Relaxed structures: Sc2Ti2Ge2N

Films of Sc2Ti2Ge2N with (100) faces were cut to different thicknesses. Each has the bulk's composition, and bare surfaces. Indices refer to the conventional cell of the ordered crystal (I4/mmm). The in-plane lattice was held at the bulk's, and all atoms relaxed.

Sc2Ti2Ge2N (I4/mmm), relaxed in PBEsol:
{"group": "I4/mmm", "cell": {"a": 3.992, "c": 14.088}, "sites": [["Ge", "4e", 0, 0, 0.3635], ["N", "2a", 0, 0, 0], ["Sc", "4e", 0, 0, 0.1632], ["Ti", "4c", 0, 0.5, 0]]}

The (100) surface of Sc2Ti2Ge2N (I4/mmm), 4.0 Å film, relaxed in r2SCAN:
14
Lattice="14.2197 0 0 0 4.0217 0 0 0 14.9963" pbc="T T F"
Ti 0 0 6.363
N 7.11 2.011 6.421
Ge 1.899 2.011 6.513
Ge 12.321 2.011 6.513
Ti 7.11 0 6.693
Sc 4.85 2.011 6.699
Sc 9.369 2.011 6.699
Sc 2.26 0 8.298
Sc 11.96 0 8.298
Ti 0 2.011 8.304
Ge 5.211 0 8.483
Ge 9.009 0 8.483
N 0 0 8.575
Ti 7.11 2.011 8.634

The (100) surface of Sc2Ti2Ge2N (I4/mmm), 4.0 Å film, relaxed in PBEsol:
14
Lattice="14.0879 0 0 0 3.9924 0 0 0 14.9963" pbc="T T F"
Ti 0 0 6.361
N 7.044 1.996 6.433
Ge 1.878 1.996 6.498
Ge 12.21 1.996 6.498
Ti 7.044 0 6.701
Sc 4.807 1.996 6.725
Sc 9.281 1.996 6.725
Sc 2.237 0 8.271
Sc 11.851 0 8.271
Ti 0 1.996 8.296
Ge 5.166 0 8.498
Ge 8.922 0 8.498
N 0 0 8.563
Ti 7.044 1.996 8.636

The (100) surface of Sc2Ti2Ge2N (I4/mmm), 6.0 Å film, relaxed in r2SCAN:
21
Lattice="14.2197 0 0 0 4.0217 0 0 0 16.9925" pbc="T T F"
N 7.11 2.011 6.319
Ti 0 0 6.5
Ge 1.917 2.011 6.518
Ge 12.303 2.011 6.518
Ti 7.11 0 6.557
Sc 4.814 2.011 6.618
Sc 9.405 2.011 6.618
N 0 0 8.496
Sc 2.345 0 8.496
Ge 5.224 0 8.496
Ge 8.996 0 8.496
Sc 11.874 0 8.496
Ti 0 2.011 8.496
Ti 7.11 2.011 8.496
Ti 7.11 0 10.435
Sc 4.814 2.011 10.375
Sc 9.405 2.011 10.375
Ti 0 0 10.493
Ge 1.917 2.011 10.475
Ge 12.303 2.011 10.475
N 7.11 2.011 10.674

The (100) surface of Sc2Ti2Ge2N (I4/mmm), 6.0 Å film, relaxed in PBEsol:
21
Lattice="14.0879 0 0 0 3.9924 0 0 0 16.9925" pbc="T T F"
N 7.044 1.996 6.329
Ti 0 0 6.512
Ge 1.902 1.996 6.538
Ge 12.186 1.996 6.538
Ti 7.044 0 6.583
Sc 4.78 1.996 6.65
Sc 9.308 1.996 6.65
N 0 0 8.496
Sc 2.333 0 8.496
Ge 5.176 0 8.496
Ge 8.912 0 8.496
Sc 11.755 0 8.496
Ti 0 1.996 8.496
Ti 7.044 1.996 8.496
Sc 4.78 1.996 10.342
Sc 9.308 1.996 10.342
Ti 7.044 0 10.41
Ti 0 0 10.481
Ge 1.902 1.996 10.454
Ge 12.186 1.996 10.454
N 7.044 1.996 10.663

The (100) surface of Sc2Ti2Ge2N (I4/mmm), 8.0 Å film, relaxed in r2SCAN:
28
Lattice="14.2197 0 0 0 4.0217 0 0 0 18.9888" pbc="T T F"
Ti 0 0 6.405
N 7.11 2.011 6.393
Ge 1.924 2.011 6.507
Ge 12.296 2.011 6.507
Ti 7.11 0 6.667
Sc 4.842 2.011 6.666
Sc 9.378 2.011 6.666
N 0 0 8.394
Sc 2.326 0 8.432
Sc 11.894 0 8.432
Ti 0 2.011 8.41
Ge 5.185 0 8.506
Ge 9.034 0 8.506
Ti 7.11 2.011 8.578
Ti 0 0 10.411
Ge 1.925 2.011 10.483
Ge 12.295 2.011 10.483
Ti 7.11 0 10.579
Sc 4.784 2.011 10.557
N 7.11 2.011 10.595
Sc 9.436 2.011 10.557
Sc 2.268 0 12.323
Sc 11.952 0 12.323
Ti 0 2.011 12.322
Ge 5.186 0 12.482
Ge 9.034 0 12.482
N 0 0 12.596
Ti 7.11 2.011 12.583

The (100) surface of Sc2Ti2Ge2N (I4/mmm), 8.0 Å film, relaxed in PBEsol:
28
Lattice="14.0879 0 0 0 3.9924 0 0 0 18.9888" pbc="T T F"
Ti 0 0 6.41
N 7.044 1.996 6.424
Ge 1.908 1.996 6.52
Ge 12.18 1.996 6.52
Ti 7.044 0 6.708
Sc 4.798 1.996 6.718
Sc 9.29 1.996 6.718
N 0 0 8.382
Sc 2.309 0 8.435
Sc 11.779 0 8.435
Ti 0 1.996 8.414
Ge 5.139 0 8.541
Ge 8.949 0 8.541
Ti 7.044 1.996 8.602
Ti 0 0 10.387
Ge 1.905 1.996 10.448
Ge 12.183 1.996 10.448
Ti 7.044 0 10.575
Sc 4.735 1.996 10.554
N 7.044 1.996 10.607
Sc 9.353 1.996 10.554
Sc 2.246 0 12.271
Sc 11.842 0 12.271
Ti 0 1.996 12.281
Ge 5.136 0 12.469
Ge 8.952 0 12.469
N 0 0 12.565
Ti 7.044 1.996 12.579

The (100) surface of Sc2Ti2Ge2N (I4/mmm), 10.0 Å film, relaxed in r2SCAN:
35
Lattice="14.2197 0 0 0 4.0217 0 0 0 20.9851" pbc="T T F"
N 7.11 2.011 6.321
Ti 0 0 6.48
Ge 1.897 2.011 6.518
Ge 12.323 2.011 6.518
Ti 7.11 0 6.58
Sc 4.807 2.011 6.617
Sc 9.412 2.011 6.617
N 0 0 8.448
Sc 2.339 0 8.479
Ge 5.192 0 8.459
Ge 9.027 0 8.459
Sc 11.881 0 8.479
Ti 7.11 2.011 8.492
Ti 0 2.011 8.554
Ti 0 0 10.493
Ti 7.11 0 10.493
Ge 1.961 2.011 10.493
Sc 4.811 2.011 10.493
N 7.11 2.011 10.493
Sc 9.409 2.011 10.493
Ge 12.259 2.011 10.493
Ti 0 2.011 12.431
N 0 0 12.537
Sc 2.339 0 12.506
Ge 5.192 0 12.526
Ge 9.027 0 12.526
Sc 11.881 0 12.506
Ti 7.11 2.011 12.494
Ti 7.11 0 14.405
Sc 4.807 2.011 14.368
Sc 9.412 2.011 14.368
Ti 0 0 14.505
Ge 1.897 2.011 14.467
Ge 12.323 2.011 14.467
N 7.11 2.011 14.664

The (100) surface of Sc2Ti2Ge2N (I4/mmm), 10.0 Å film, relaxed in PBEsol:
35
Lattice="14.0879 0 0 0 3.9924 0 0 0 20.9851" pbc="T T F"
N 7.044 1.996 6.338
Ti 0 0 6.504
Ti 7.044 0 6.604
Ge 1.887 1.996 6.558
Ge 12.201 1.996 6.558
Sc 4.767 1.996 6.661
Sc 9.32 1.996 6.661
N 0 0 8.464
Sc 2.321 0 8.511
Ge 5.15 0 8.483
Ge 8.938 0 8.483
Sc 11.767 0 8.511
Ti 7.044 1.996 8.503
Ti 0 1.996 8.555
Ti 0 0 10.493
Ti 7.044 0 10.493
Ge 1.937 1.996 10.493
Sc 4.767 1.996 10.493
N 7.044 1.996 10.493
Sc 9.321 1.996 10.493
Ge 12.151 1.996 10.493
Ti 0 1.996 12.43
N 0 0 12.521
Sc 2.321 0 12.474
Ge 5.15 0 12.502
Ge 8.938 0 12.502
Sc 11.767 0 12.474
Ti 7.044 1.996 12.482
Sc 4.767 1.996 14.324
Sc 9.32 1.996 14.324
Ti 7.044 0 14.381
Ge 1.887 1.996 14.427
Ge 12.201 1.996 14.427
Ti 0 0 14.481
N 7.044 1.996 14.647
